Crystal record: SrCdAl2Ge (P4/nmm)

This crystal was derived from BaCdAl2Pb (P4/nmm; itself made from BaMg2Pb2 by substitution) by replacing Pb by Ge, then replacing Ba by Sr.

Method
PBE: plane-wave DFT (GPAW), gave the structure
SevenNet-0: machine-learned potential, relaxed for itself

Computing times, on virtual CPUs of a shared server
Method | k-points | One run
PBE (GPAW) | 7×7×3 | 2.6 min on 2 CPUs
MS2 (GPAW) | 7×7×3 | 11 min on 6 CPUs
SevenNet-0 | n/a | under 1 s on 1 CPU
One run is the wall time to compute the 10-atom cell from scratch, at fixed geometry with those k-points, plus any analysis of its bands, orbitals and charges, which differs between methods.

The density of states is a broadened average over interpolated bands, and can be 20% or more from the value at the Fermi level itself. In a related crystal, the density of states at E_F still moved on a denser k-mesh.

Structure
Tetragonal, P4/nmm (No. 129, origin choice 1), with a = 4.570 Å, c = 11.245 Å
Al 2c (0, 1/2, 0.3806), 2a (0, 0, 0)
Cd 2c (0, 1/2, 0.1425)
Sr 2c (1/2, 0, 0.2612)
Ge 2b (0, 0, 1/2)

Properties
Property | Method and value
Formation energy (eV/atom) | PBE gives −0.252, SevenNet-0 gives −0.261
Volume per atom (Å³) | PBE gives 23.49, SevenNet-0 gives 23.43
Density of states at E_F (states/eV per atom) | PBE gives 0.31
Highest phonon at Γ (cm⁻¹) | SevenNet-0 gives 280

It has no band gap in PBE.

Stability
At 0 K, local-orbital AM05 in the program SIESTA finds no imaginary vibration at the zone centre, though SevenNet-0 finds it unstable, with imaginary vibration at the zone centre (down to 28i cm⁻¹).